Relaxed structures: ZrGaAl2

One point defect at a time was put into ZrGaAl2: Al vacancy; Ga-on-Al antisite; Al-on-Zr antisite. The perfect cell has 36 atoms. Its lattice was held, and the atoms relaxed.

ZrGaAl2 (I4/mmm), relaxed in PBEsol+SOC (our DFT code):
{"group": "I4/mmm", "cell": {"a": 3.893, "c": 9.084}, "sites": [["Al", "4d", 0, 0.5, 0.25], ["Ga", "2b", 0, 0, 0.5], ["Zr", "2a", 0, 0, 0]]}

A neutral Al vacancy in ZrGaAl2 (I4/mmm), 36-atom cell, relaxed in r2SCAN (our DFT code):
{"group": "I-4m2", "cell": {"a": 11.733, "c": 9.127}, "sites": [["Al", "2b", 0, 0, 0.5], ["Al", "8g", 0.1657, 0.1657, 0.5], ["Al", "8g", 0.1687, 0.1687, 0], ["Al", "8i", 0, 0.3318, 0.0022], ["Al", "8i", 0, 0.334, 0.5003], ["Ga", "2d", 0, 0.5, 0.75], ["Ga", "8h", 0.1669, 0.3331, 0.25], ["Ga", "8i", 0, 0.1673, 0.7651], ["Zr", "2c", 0, 0.5, 0.25], ["Zr", "8h", 0.1663, 0.3337, 0.75], ["Zr", "8i", 0, 0.1648, 0.2474]]}

A neutral Al vacancy in ZrGaAl2 (I4/mmm), 36-atom cell, relaxed in PBEsol (GPAW):
{"group": "I-4m2", "cell": {"a": 11.686, "c": 9.09}, "sites": [["Al", "2a", 0, 0, 0], ["Al", "8g", 0.166, 0.166, 0.5], ["Al", "8g", 0.1666, 0.8334, 0], ["Al", "8i", 0, 0.332, 0.502], ["Al", "8i", 0, 0.3337, 0.0003], ["Ga", "2c", 0, 0.5, 0.25], ["Ga", "8h", 0.1669, 0.3331, 0.75], ["Ga", "8i", 0, 0.1666, 0.2608], ["Zr", "2d", 0, 0.5, 0.75], ["Zr", "8h", 0.1664, 0.3336, 0.25], ["Zr", "8i", 0, 0.1656, 0.7489]]}

A neutral Al vacancy in ZrGaAl2 (I4/mmm), 36-atom cell, relaxed in PBEsol+SOC (our DFT code):
{"group": "I-4m2", "cell": {"a": 11.678, "c": 9.084}, "sites": [["Al", "2a", 0, 0, 0], ["Al", "8g", 0.1661, 0.1661, 0.5], ["Al", "8g", 0.1666, 0.1666, 0], ["Al", "8i", 0, 0.332, 0.5021], ["Al", "8i", 0, 0.3337, 0.0004], ["Ga", "2c", 0, 0.5, 0.25], ["Ga", "8h", 0.1669, 0.3331, 0.75], ["Ga", "8i", 0, 0.1668, 0.2624], ["Zr", "2d", 0, 0.5, 0.75], ["Zr", "8h", 0.1664, 0.3336, 0.25], ["Zr", "8i", 0, 0.1655, 0.7487]]}

A neutral Ga-on-Al antisite in ZrGaAl2 (I4/mmm), 36-atom cell, relaxed in r2SCAN (our DFT code):
{"group": "I-4m2", "cell": {"a": 11.733, "c": 9.127}, "sites": [["Al", "2b", 0, 0, 0.5], ["Al", "8g", 0.1656, 0.1656, 0], ["Al", "8g", 0.1672, 0.1672, 0.5], ["Al", "8i", 0, 0.3332, 0.9998], ["Al", "8i", 0, 0.3337, 0.4996], ["Ga", "2a", 0, 0, 0], ["Ga", "2d", 0, 0.5, 0.75], ["Ga", "8h", 0.1665, 0.3335, 0.25], ["Ga", "8i", 0, 0.1674, 0.7434], ["Zr", "2c", 0, 0.5, 0.25], ["Zr", "8h", 0.1669, 0.3331, 0.75], ["Zr", "8i", 0, 0.1661, 0.2496]]}

A neutral Ga-on-Al antisite in ZrGaAl2 (I4/mmm), 36-atom cell, relaxed in PBEsol (GPAW):
{"group": "I-4m2", "cell": {"a": 11.686, "c": 9.09}, "sites": [["Al", "2a", 0, 0, 0], ["Al", "8g", 0.166, 0.834, 0.5], ["Al", "8g", 0.167, 0.167, 0], ["Al", "8i", 0, 0.3332, 0.4999], ["Al", "8i", 0, 0.3335, 0.9998], ["Ga", "2b", 0, 0, 0.5], ["Ga", "2c", 0, 0.5, 0.25], ["Ga", "8h", 0.1665, 0.3335, 0.75], ["Ga", "8i", 0, 0.1673, 0.2466], ["Zr", "2d", 0, 0.5, 0.75], ["Zr", "8h", 0.1669, 0.3331, 0.25], ["Zr", "8i", 0, 0.1662, 0.7496]]}

A neutral Ga-on-Al antisite in ZrGaAl2 (I4/mmm), 36-atom cell, relaxed in PBEsol+SOC (our DFT code):
{"group": "I-4m2", "cell": {"a": 11.678, "c": 9.084}, "sites": [["Al", "2a", 0, 0, 0], ["Al", "8g", 0.1656, 0.1656, 0.5], ["Al", "8g", 0.1672, 0.1672, 0], ["Al", "8i", 0, 0.3333, 0.4999], ["Al", "8i", 0, 0.3336, 0.9998], ["Ga", "2b", 0, 0, 0.5], ["Ga", "2c", 0, 0.5, 0.25], ["Ga", "8h", 0.1665, 0.3335, 0.75], ["Ga", "8i", 0, 0.1674, 0.2456], ["Zr", "2d", 0, 0.5, 0.75], ["Zr", "8h", 0.1669, 0.3331, 0.25], ["Zr", "8i", 0, 0.1661, 0.7496]]}

A neutral Al-on-Zr antisite in ZrGaAl2 (I4/mmm), 36-atom cell, relaxed in r2SCAN (our DFT code):
{"group": "I4/mmm", "cell": {"a": 11.733, "c": 9.127}, "sites": [["Al", "2a", 0, 0, 0], ["Al", "4d", 0, 0.5, 0.25], ["Al", "16k", 0.1668, 0.3332, 0.25], ["Al", "16n", 0, 0.1687, 0.2477], ["Ga", "2b", 0, 0, 0.5], ["Ga", "8h", 0.1654, 0.1654, 0], ["Ga", "8j", 0, 0.3339, 0.5], ["Zr", "8h", 0.1646, 0.1646, 0.5], ["Zr", "8i", 0, 0.3341, 0]]}

A neutral Al-on-Zr antisite in ZrGaAl2 (I4/mmm), 36-atom cell, relaxed in PBEsol (GPAW):
{"group": "I4/mmm", "cell": {"a": 11.686, "c": 9.09}, "sites": [["Al", "2a", 0, 0, 0], ["Al", "4d", 0, 0.5, 0.25], ["Al", "16k", 0.1668, 0.3332, 0.25], ["Al", "16n", 0, 0.1691, 0.2484], ["Ga", "2b", 0, 0, 0.5], ["Ga", "8h", 0.1662, 0.1662, 0], ["Ga", "8j", 0, 0.3339, 0.5], ["Zr", "8h", 0.1645, 0.1645, 0.5], ["Zr", "8i", 0, 0.3342, 0]]}

A neutral Al-on-Zr antisite in ZrGaAl2 (I4/mmm), 36-atom cell, relaxed in PBEsol+SOC (our DFT code):
{"group": "I4/mmm", "cell": {"a": 11.678, "c": 9.084}, "sites": [["Al", "2a", 0, 0, 0], ["Al", "4d", 0, 0.5, 0.25], ["Al", "16k", 0.1668, 0.3332, 0.25], ["Al", "16n", 0, 0.169, 0.2484], ["Ga", "2b", 0, 0, 0.5], ["Ga", "8h", 0.1657, 0.1657, 0], ["Ga", "8j", 0, 0.3339, 0.5], ["Zr", "8h", 0.1646, 0.1646, 0.5], ["Zr", "8i", 0, 0.3341, 0]]}
